Relaxed structures: HgSiN2

Hydrostatic pressure was applied to HgSiN2. The atoms and the lattice relaxed at each pressure.

HgSiN2 (P3m1), at 2.5 GPa, relaxed in PBE:
{"group": "P3m1", "cell": {"a": 3.112, "c": 5.938}, "sites": [["Hg", "1c", "2/3", "1/3", 0.4776], ["N", "1a", 0, 0, 0.7043], ["N", "1c", "2/3", "1/3", 0.0887], ["Si", "1a", 0, 0, 0.9795]]}

HgSiN2 (P3m1), at 5 GPa, relaxed in PBE:
{"group": "P3m1", "cell": {"a": 3.091, "c": 5.919}, "sites": [["Hg", "1c", "2/3", "1/3", 0.4765], ["N", "1a", 0, 0, 0.7044], ["N", "1c", "2/3", "1/3", 0.0892], ["Si", "1a", 0, 0, 0.9798]]}

HgSiN2 (P3m1), at 7.5 GPa, relaxed in PBE:
{"group": "P3m1", "cell": {"a": 3.072, "c": 5.901}, "sites": [["Hg", "1c", "2/3", "1/3", 0.4756], ["N", "1a", 0, 0, 0.7046], ["N", "1c", "2/3", "1/3", 0.0897], ["Si", "1a", 0, 0, 0.9801]]}

HgSiN2 (P3m1), at 10 GPa, relaxed in PBE:
{"group": "P3m1", "cell": {"a": 3.055, "c": 5.885}, "sites": [["Hg", "1c", "2/3", "1/3", 0.4747], ["N", "1a", 0, 0, 0.7048], ["N", "1c", "2/3", "1/3", 0.0902], ["Si", "1a", 0, 0, 0.9803]]}
